Relaxed structures: LaSe

Biaxial strain was applied to LaSe in the (001) plane. Positive strain is tensile. The atoms and the rest of the lattice relaxed, so that the only stress is the imposed one.

LaSe (Fm-3m), +0.5% biaxial strain in the (001) plane, relaxed in PBEsol (our DFT code):
{"group": "I4/mmm", "cell": {"a": 4.277, "c": 6.013}, "sites": [["La", "2a", 0, 0, 0], ["Se", "2b", 0, 0, 0.5]]}

LaSe (Fm-3m), +0.5% biaxial strain in the (001) plane, relaxed in PBE (Quantum ESPRESSO):
{"group": "I4/mmm", "cell": {"a": 4.339, "c": 6.099}, "sites": [["La", "2a", 0, 0, 0], ["Se", "2b", 0, 0, 0.5]]}

LaSe (Fm-3m), +1% biaxial strain in the (001) plane, relaxed in PBEsol (our DFT code):
{"group": "I4/mmm", "cell": {"a": 4.299, "c": 6.008}, "sites": [["La", "2a", 0, 0, 0], ["Se", "2b", 0, 0, 0.5]]}

LaSe (Fm-3m), +1% biaxial strain in the (001) plane, relaxed in PBE (Quantum ESPRESSO):
{"group": "I4/mmm", "cell": {"a": 4.361, "c": 6.092}, "sites": [["La", "2a", 0, 0, 0], ["Se", "2b", 0, 0, 0.5]]}

LaSe (Fm-3m), +1.5% biaxial strain in the (001) plane, relaxed in PBEsol (our DFT code):
{"group": "I4/mmm", "cell": {"a": 4.32, "c": 6.002}, "sites": [["La", "2a", 0, 0, 0], ["Se", "2b", 0, 0, 0.5]]}

LaSe (Fm-3m), +1.5% biaxial strain in the (001) plane, relaxed in PBE (Quantum ESPRESSO):
{"group": "I4/mmm", "cell": {"a": 4.382, "c": 6.085}, "sites": [["La", "2a", 0, 0, 0], ["Se", "2b", 0, 0, 0.5]]}

LaSe (Fm-3m), +1.5% biaxial strain in the (001) plane, other dimensions held, relaxed in PBEsol (our DFT code):
{"group": "I4/mmm", "cell": {"a": 4.32, "c": 6.019}, "sites": [["La", "2a", 0, 0, 0], ["Se", "2b", 0, 0, 0.5]]}

LaSe (Fm-3m), +1.5% biaxial strain in the (001) plane, other dimensions held, relaxed in PBE (Quantum ESPRESSO):
{"group": "I4/mmm", "cell": {"a": 4.382, "c": 6.106}, "sites": [["La", "2a", 0, 0, 0], ["Se", "2b", 0, 0, 0.5]]}
